Relaxed structures: Hf2TiSe2Te4

Sheets with different numbers of (001) layers were taken from layered Hf2TiSe2Te4, stacked as in the bulk. Indices refer to the conventional cell of the ordered crystal (C2/m). Each sheet stands free in vacuum, and its atoms and in-plane lattice relaxed.

Hf2TiSe2Te4 (C2/m), relaxed in rVV10 (VASP):
{"group": "C2/m", "cell": {"a": 20.146, "b": 3.865, "c": 6.666, "beta": 90.06}, "sites": [["Hf", "4i", 0.163, 0.5, 0.0106], ["Se", "4i", 0.1071, 0, 0.2307], ["Te", "4i", 0.0516, 0.5, 0.7334], ["Te", "4i", 0.2217, 0, 0.7296], ["Ti", "2a", 0, 0, 0]]}

Hf2TiSe2Te4 (C2/m), relaxed in vdW-DF3-opt2 (Quantum ESPRESSO):
{"group": "C2/m", "cell": {"a": 19.731, "b": 3.785, "c": 6.576, "beta": 90.06}, "sites": [["Hf", "4i", 0.1632, 0.5, 0.0109], ["Se", "4i", 0.107, 0, 0.2342], ["Te", "4i", 0.0518, 0.5, 0.7313], ["Te", "4i", 0.2214, 0, 0.7271], ["Ti", "2a", 0, 0, 0]]}

A sheet of Hf2TiSe2Te4 (C2/m), 1 layer, relaxed in r2SCAN+D3(BJ) (our DFT code):
9
Lattice="10.1548 -0.0005 0 -0.7214 3.7596 0 0 0 16.6008" pbc="T T F"
Te 4.421 0.848 6.484
Te 0.609 2.066 6.522
Se 7.312 3.352 6.884
Ti 0 0 8.3
Hf 6.596 1.266 8.332
Hf 2.837 2.493 8.269
Se 2.121 0.407 9.717
Te 8.825 1.693 10.079
Te 5.013 2.911 10.116

A sheet of Hf2TiSe2Te4 (C2/m), 1 layer, relaxed in rVV10 (VASP):
9
Lattice="10.241 -0.0007 0 -0.7276 3.792 0 0 0 16.6008" pbc="T T F"
Te 4.451 0.854 6.451
Te 0.619 2.085 6.487
Se 7.376 3.381 6.841
Ti 0 0 8.3
Hf 6.655 1.277 8.32
Hf 2.858 2.514 8.281
Se 2.137 0.41 9.76
Te 8.895 1.707 10.114
Te 5.063 2.937 10.15

A sheet of Hf2TiSe2Te4 (C2/m), 1 layer, relaxed in vdW-DF3-opt2 (Quantum ESPRESSO):
9
Lattice="10.04 -0.0012 0 -0.7135 3.7186 0 0 0 16.6008" pbc="T T F"
Te 4.352 0.835 6.467
Te 0.612 2.045 6.504
Se 7.235 3.316 6.835
Ti 0 0 8.3
Hf 6.521 1.251 8.308
Hf 2.805 2.466 8.293
Se 2.092 0.401 9.766
Te 8.714 1.672 10.097
Te 4.974 2.882 10.134

A sheet of Hf2TiSe2Te4 (C2/m), 2 layers, relaxed in r2SCAN+D3(BJ) (our DFT code):
18
Lattice="10.1471 0.0001 0 -0.7206 3.7556 0 0 0 23.2517" pbc="T T F"
Te 4.369 0.838 6.461
Te 0.6 2.062 6.529
Se 7.318 3.351 6.826
Hf 6.575 1.262 8.248
Hf 2.82 2.488 8.279
Ti 9.416 3.754 8.311
Se 2.106 0.404 9.74
Te 8.767 1.682 10.051
Te 5.033 2.913 10.052
Te 4.391 0.843 13.2
Te 0.658 2.073 13.2
Se 7.319 3.351 13.511
Ti 0.009 0.002 14.941
Hf 6.605 1.267 14.972
Hf 2.85 2.494 15.003
Se 2.107 0.404 16.426
Te 8.825 1.693 16.723
Te 5.056 2.917 16.79

A sheet of Hf2TiSe2Te4 (C2/m), 2 layers, relaxed in rVV10 (VASP):
18
Lattice="10.2441 -0.0004 0 -0.7277 3.7926 0 0 0 23.2517" pbc="T T F"
Te 4.399 0.844 6.415
Te 0.608 2.083 6.486
Se 7.392 3.384 6.769
Hf 6.638 1.274 8.216
Hf 2.841 2.511 8.281
Ti 9.507 3.79 8.306
Se 2.125 0.408 9.777
Te 8.841 1.697 10.076
Te 5.09 2.943 10.068
Te 4.425 0.849 13.183
Te 0.673 2.095 13.176
Se 7.389 3.384 13.475
Ti 0.007 0.001 14.946
Hf 6.673 1.28 14.971
Hf 2.877 2.518 15.036
Se 2.123 0.407 16.482
Te 8.907 1.709 16.766
Te 5.115 2.948 16.837

A sheet of Hf2TiSe2Te4 (C2/m), 2 layers, relaxed in vdW-DF3-opt2 (Quantum ESPRESSO):
18
Lattice="10.0399 -0.0002 0 -0.7132 3.7166 0 0 0 23.2517" pbc="T T F"
Te 4.313 0.828 6.485
Te 0.611 2.044 6.553
Se 7.256 3.319 6.822
Hf 6.512 1.25 8.268
Hf 2.797 2.463 8.343
Ti 0.001 0 8.358
Se 2.09 0.401 9.836
Te 8.67 1.664 10.115
Te 5.007 2.887 10.113
Te 4.318 0.829 13.138
Te 0.655 2.052 13.137
Se 7.235 3.315 13.416
Hf 6.528 1.253 14.908
Ti 9.324 3.716 14.894
Hf 2.813 2.466 14.984
Se 2.069 0.397 16.43
Te 8.714 1.672 16.698
Te 5.012 2.888 16.767
